Relaxed structures: LaYAl2S6

Biaxial strain was applied to LaYAl2S6 in the (0001) plane. Positive strain is tensile. The atoms and the rest of the lattice relaxed, so that the only stress is the imposed one.

LaYAl2S6 (R32), -2.4% biaxial strain in the (0001) plane, relaxed in PBEsol (VASP):
{"group": "R32", "cell": {"a": 6.513, "c": 15.499}, "sites": [["Al", "6c", 0, 0, 0.2504], ["La", "3b", 0, 0, 0.5], ["S", "9d", 0, 0.4057, 0], ["S", "9e", 0, 0.5775, 0.5], ["Y", "3a", 0, 0, 0]]}

LaYAl2S6 (R32), -1.2% biaxial strain in the (0001) plane, relaxed in PBEsol (VASP):
{"group": "R32", "cell": {"a": 6.594, "c": 15.318}, "sites": [["Al", "6c", 0, 0, 0.2503], ["La", "3b", 0, 0, 0.5], ["S", "9d", 0, 0.4036, 0], ["S", "9e", 0, 0.5806, 0.5], ["Y", "3a", 0, 0, 0]]}

LaYAl2S6 (R32), +1.2% biaxial strain in the (0001) plane, relaxed in PBEsol (VASP):
{"group": "R32", "cell": {"a": 6.754, "c": 14.964}, "sites": [["Al", "6c", 0, 0, 0.25], ["La", "3b", 0, 0, 0.5], ["S", "9d", 0, 0.3998, 0], ["S", "9e", 0, 0.5863, 0.5], ["Y", "3a", 0, 0, 0]]}

LaYAl2S6 (R32), +2.4% biaxial strain in the (0001) plane, relaxed in PBEsol (VASP):
{"group": "R32", "cell": {"a": 6.834, "c": 14.792}, "sites": [["Al", "6c", 0, 0, 0.2499], ["La", "3b", 0, 0, 0.5], ["S", "9d", 0, 0.3981, 0], ["S", "9e", 0, 0.5889, 0.5], ["Y", "3a", 0, 0, 0]]}

LaYAl2S6 (R32), +2.4% biaxial strain in the (0001) plane, other dimensions held, relaxed in PBEsol (VASP):
{"group": "R32", "cell": {"a": 6.834, "c": 15.14}, "sites": [["Al", "6c", 0, 0, 0.2499], ["La", "3b", 0, 0, 0.5], ["S", "9d", 0, 0.3984, 0], ["S", "9e", 0, 0.5879, 0.5], ["Y", "3a", 0, 0, 0]]}
